Computed properties of Ba3BN3 (P4/mmm)

This crystal was derived from Ca3BN3 (P4/mmm) by replacing Ca by Ba.

How was it computed?
The geometry is from r2SCAN (our DFT code, 500 eV cutoff) under symmetry constraints. Values from the hybrid HSE06 (VASP), PBEsol (our DFT code) and the machine-learned potential PET-MAD-S 1.6 follow a separate relaxation.

Computing times, on virtual CPUs of a shared AMD EPYC server
Method | k-points | One run
r2SCAN (our DFT code) | 7×7×3 | 20 s on 1 CPU
PBEsol (our DFT code) | 7×7×3 | 12 s on 1 CPU
TASK (VASP) | 7×7×3 | not given
r2SCAN+SOC (our DFT code) | 7×7×3 | 32 s on 1 CPU
r2SCAN0 (our DFT code) | 4×4×2 | 48 s on 1 CPU
HSE06 (VASP) | 4×4×2 | not given
PET-MAD-S 1.6 | n/a | under 1 s on 1 CPU
One run is the wall time to compute the 7-atom cell from scratch, at fixed geometry with those k-points, plus any analysis of its bands, orbitals and charges, which differs between methods. Semilocal runs correct the energies, forces and stresses of r2SCAN0 (our DFT code) and HSE06 (VASP) for a coarse k-mesh, and a single run's time leaves them out.

The HSE06 k-mesh is coarse, which can put its gap about 0.05 eV off.

Where are the atoms?
data_Ba3BN3
_symmetry_space_group_name_H-M 'P4/mmm'
_symmetry_Int_Tables_number 123
_cell_length_a 4.127
_cell_length_b 4.127
_cell_length_c 8.673
_cell_angle_alpha 90
_cell_angle_beta 90
_cell_angle_gamma 90
loop_
_atom_site_label
_atom_site_fract_x
_atom_site_fract_y
_atom_site_fract_z
B1 0 0 0.5
N1 0.5 0.5 0
N2 0 0 0.344
Ba1 0 0 0
Ba2 0.5 0.5 0.29

What does the calculation predict?
Band gap (eV): r2SCAN gives 0.80, HSE06 gives 1.39, PBEsol gives 0.42
Formation energy (eV/atom): r2SCAN gives −1.005, HSE06 gives −0.872, PBEsol gives −0.885, PET-MAD-S 1.6 gives −1.067
Volume per atom (Å³): r2SCAN gives 21.10, HSE06 gives 20.98, PBEsol gives 20.41, PET-MAD-S 1.6 gives 20.91
Harmonic-mean electron mass (m_e): r2SCAN gives 0.427, HSE06 gives 0.438, PBEsol gives 0.363
Highest TO phonon at Γ (cm⁻¹): PBEsol gives 1641, PET-MAD-S 1.6 gives 1653

In r2SCAN the gap is nearly direct; the valence edge is mainly N p; the conduction edge is mainly Ba d. r2SCAN0 typically makes a semiconductor's gap 0.7 eV too wide. The hybrid r2SCAN0 in our DFT code disagrees on the band gap, giving 2.19 eV.

What is known of its stability?
At 0 K, PBEsol finds it unstable against strain.